Magnetic moments of Cs3FeO3 (P21/c)

The starting structure is Materials Project mp-1193066.

Method
VASP relaxed the atoms and the lattice in PBE+U, with PBE PAW potentials (O, Fe_pv, Cs_sv), a 520 eV cutoff, Gaussian smearing of 0.05 eV, U = 5.3 eV on Fe d and 3×2×3 k-points along the computed cell's own vectors. r2SCAN was run once at that geometry, with no U, from the same starting spins. The spins are collinear and spin–orbit coupling is left out, so no moment has an orbital part. An atom's moment is the part within a sphere round it, so the atoms' moments needn't add up to the cell's. In a test, such moments on V to Ni lay typically 0.2 to 0.4 μB from measured ordered moments. In a test, a search of spin orders like the one below ended with antiparallel spins for three in four known antiferromagnets, and with parallel ones for seven in eight ferromagnets.

Computing times, on virtual CPUs of a shared Intel Xeon server
Method | k-points | Work | Runs | Total CPU time
PBE+U (VASP) | 3×2×3 | 1 cell of 28 atoms, relaxed | 9 | 7.5 h
r2SCAN (VASP) | 3×2×3 | 1 cell of 28 atoms, fixed geometry | 1 | 1.9 h
A total includes any relaxation, mostly from another method's geometry, and further runs for band edges, spin states, other properties or references, whose cells and meshes can differ.

The PBE+U formation energy is against the pure elements, each relaxed by the same method but with no U on Fe. It includes the fitted corrections of Wang et al. (2021) that the Materials Project uses: −0.687 eV for each O and −2.256 eV for each Fe. In a test on known compounds, such values lay typically 0.05 eV per atom from measured enthalpies, and over 0.18 in one case of ten. It doesn't show whether the crystal is stable against other compounds.

Results
Property | Method and value
Net spin moment of the 28-atom cell | PBE+U gives 0.00 μB, r2SCAN gives 0.00 μB
Formation energy | PBE+U gives −1.583 eV/atom
Volume | PBE+U gives 25.10 Å³ per atom

In PBE+U the state given has antiparallel spins that cancel, and a gap at the computed k-points. Its spins started with sizes of 5 μB on Fe. The crystal was first relaxed from a start with parallel spins, and two other patterns of signs were then tried at that geometry. The lower lay 36 meV per atom of Fe below the first state, so it was relaxed in its turn and is the one given. The first had parallel spins, with a net moment of 20.00 μB for this cell. An order that wasn't tried may lie lower. The relaxation kept the symmetry of the atoms and their starting spins. Any distortions of under 0.02 Å were then averaged out.

Structure
The crystal is monoclinic (P21/c). Its 28-atom cell in JSON:
{"lattice_angstrom": [[7.4595, 0.0, -0.0909], [0.0, 12.3262, 0.0], [-2.1096, 0.0, 7.6701]], "species": ["O", "O", "O", "O", "O", "O", "O", "O", "O", "O", "O", "O", "Fe", "Fe", "Fe", "Fe", "Cs", "Cs", "Cs", "Cs", "Cs", "Cs", "Cs", "Cs", "Cs", "Cs", "Cs", "Cs"], "fractional": [[0.6085, 0.4674, 0.8903], [0.3915, 0.9674, 0.6097], [0.3915, 0.5326, 0.1097], [0.6085, 0.0326, 0.3903], [0.8025, 0.8603, 0.7038], [0.1975, 0.3603, 0.7962], [0.1975, 0.1397, 0.2962], [0.8025, 0.6397, 0.2038], [0.2314, 0.6042, 0.7096], [0.7686, 0.1042, 0.7904], [0.7686, 0.3958, 0.2904], [0.2314, 0.8958, 0.2096], [0.662, 0.9885, 0.6398], [0.338, 0.4885, 0.8602], [0.338, 0.0115, 0.3602], [0.662, 0.5115, 0.1398], [0.06, 0.7907, 0.4969], [0.94, 0.2907, 0.0031], [0.94, 0.2093, 0.5031], [0.06, 0.7093, 0.9969], [0.8346, 0.5062, 0.6327], [0.1654, 0.0062, 0.8673], [0.1654, 0.4938, 0.3673], [0.8346, 0.9938, 0.1327], [0.5369, 0.7475, 0.8728], [0.4631, 0.2475, 0.6272], [0.4631, 0.2525, 0.1272], [0.5369, 0.7525, 0.3728]]}

Spin moments in μB, in the same order of atoms:
PBE+U: 0.00 0.00 0.00 0.00 0.17 −0.17 −0.17 0.17 −0.16 0.16 0.16 −0.16 4.13 −4.13 −4.13 4.13 0.00 0.00 0.00 0.00 0.00 0.00 0.00 0.00 0.00 0.00 0.00 0.00
r2SCAN: 0.00 0.00 0.00 0.00 0.23 −0.23 −0.23 0.23 −0.22 0.22 0.22 −0.22 3.89 −3.89 −3.89 3.89 0.00 0.00 0.00 0.00 0.00 0.00 0.00 0.00 0.00 0.00 0.00 0.00